Computed properties of Ga2Al3N2As3 (R3m)

Ga2Al3N2As3 was built from In2Al3P2As3 (R3m; itself made from AlAs by substitution) by replacing In by Ga, then replacing P by N.

The geometry is from PBE (VASP, 520 eV cutoff) under symmetry constraints. Values from the machine-learned potential PET-MAD-S 1.6 follow a separate relaxation.

Computing times, on virtual CPUs of a shared server
Method | k-points | One run
PBE (VASP) | 9×9×9 | 3 min on 6 CPUs
r2SCAN (VASP) | 9×9×9 | 12 min on 8 CPUs
PET-MAD-S 1.6 | n/a | under 1 s on 1 CPU
One run is the wall time to compute the 10-atom cell from scratch, at fixed geometry with those k-points, plus any analysis of its bands, orbitals and charges, which differs between methods.

The density of states is a broadened average over interpolated bands, and can be 20% or more from the value at the Fermi level itself.

Property | Method and value
Formation energy (eV/atom) | PBE gives −0.272, PET-MAD-S 1.6 gives −0.409
Volume per atom (Å³) | PBE gives 18.24, PET-MAD-S 1.6 gives 17.60
Bulk modulus (GPa) | PET-MAD-S 1.6 gives 95
Density of states at E_F (states/eV per atom) | PBE gives 0.07

It has no band gap in PBE.

At 0 K, PET-MAD-S 1.6 finds no imaginary vibration in a supercell of 40 atoms.

The crystal is trigonal (R3m). Its primitive cell in POSCAR format:
Ga2Al3N2As3
1.0
-3.7051 0 0
1.8525 -3.2087 0
1.8525 1.0696 15.3444
Al N As Ga
3 2 3 2
Direct
0.9739 0.9869 0.9608
0.4291 0.2145 0.6436
0.7916 0.3958 0.1874
0.2867 0.6434 0.9301
0.5109 0.2554 0.7664
0.7162 0.8581 0.5743
0.8987 0.4493 0.348
0.081 0.0405 0.1214
0.2012 0.6006 0.8018
0.6108 0.8054 0.4161